Relaxed structures: Mn3Co5Pd2

In Mn3Co5Pd2, every Pd atom was replaced by Ni or Pt. Each began in the structure of Mn3Co5Pd2, and the atoms and the lattice relaxed within its symmetry.

Mn3Co5Pd2 (P3m1), spin-polarized, relaxed in PBEsol (VASP):
{"group": "P3m1", "cell": {"a": 2.533, "c": 20.133}, "sites": [["Co", "1b", "1/3", "2/3", 0.0583], ["Co", "1b", "1/3", "2/3", 0.2514], ["Co", "1b", "1/3", "2/3", 0.4402], ["Co", "1c", "2/3", "1/3", 0.1549], ["Co", "1c", "2/3", "1/3", 0.75], ["Mn", "1c", "2/3", "1/3", 0.3455], ["Mn", "1c", "2/3", "1/3", 0.5336], ["Mn", "1c", "2/3", "1/3", 0.9661], ["Pd", "1b", "1/3", "2/3", 0.6416], ["Pd", "1b", "1/3", "2/3", 0.8583]]}

Mn3Co5Ni2 (P3m1), held on the lattice of Mn3Co5Pd2, spin-polarized, relaxed in PBEsol (VASP):
{"group": "P3m1", "cell": {"a": 2.533, "c": 20.133}, "sites": [["Co", "1b", "1/3", "2/3", 0.0501], ["Co", "1b", "1/3", "2/3", 0.252], ["Co", "1b", "1/3", "2/3", 0.448], ["Co", "1c", "2/3", "1/3", 0.1511], ["Co", "1c", "2/3", "1/3", 0.7499], ["Mn", "1c", "2/3", "1/3", 0.35], ["Mn", "1c", "2/3", "1/3", 0.5453], ["Mn", "1c", "2/3", "1/3", 0.9537], ["Ni", "1b", "1/3", "2/3", 0.6473], ["Ni", "1b", "1/3", "2/3", 0.8526]]}
